Computed properties of Cr3CN2 (Cm)

This crystal was modelled from W3CN2 (Cm; itself made from WN by substitution) by replacing W by Cr.

Structure relaxed by PBEsol in a DFT program. Relaxed separately: the machine-learned potential PET-OMat-S and r2SCAN.

Computing times, on virtual CPUs of a shared Intel Xeon (Granite Rapids) server
Method | k-points | One run
PBEsol | 8×8×5 | 83 s on 2 CPUs
r2SCAN | 8×8×5 | 99 s on 1 CPU
HSEsol | 5×5×3 | 4.2 min on 2 CPUs
PET-OMat-S | n/a | under 1 s on 1 CPU
One run is the wall time to compute the 12-atom cell from scratch, at fixed geometry with those k-points, plus any analysis of its bands, orbitals and charges, which differs between methods.

The properties listed below are for a state with no moment on Cr. The formation energy's elemental references include diamond-cubic C. The density of states is a broadened average over interpolated bands, and can be 20% or more from the value at the Fermi level itself.

Property | PBEsol | PET-OMat-S | r2SCAN
Formation energy (eV/atom) | −0.567 | −0.475 | −0.353
Volume per atom (Å³) | 7.86 | 8.07 | 7.98
Bulk modulus (GPa) | n/a | 390 | n/a
Density of states within 0.4 eV of E_F (states/eV per atom) | 0.56 | n/a | 0.56

It has no band gap in PBEsol, and the states at the Fermi level are mainly Cr d.

At 0 K, PET-OMat-S finds no imaginary vibration in a supercell of 48 atoms.

The crystal is monoclinic (Cm). Its primitive cell in fractional coordinates:
a, b, c = 3.697, 3.697, 7.027 Å; α, β, γ = 97.79°, 97.79°, 88.07°
C 0.4462 0.4462 0.7786
C 0.6114 0.6114 0.4458
N 0.7774 0.7774 0.1109
N 0.1098 0.1098 0.4435
N 0.278 0.278 0.111
N 0.9434 0.9434 0.7769
Cr 0.7505 0.2501 0.0007
Cr 0.0829 0.583 0.3325
Cr 0.4164 0.9175 0.6668
Cr 0.2501 0.7505 0.0007
Cr 0.583 0.0829 0.3325
Cr 0.9175 0.4164 0.6668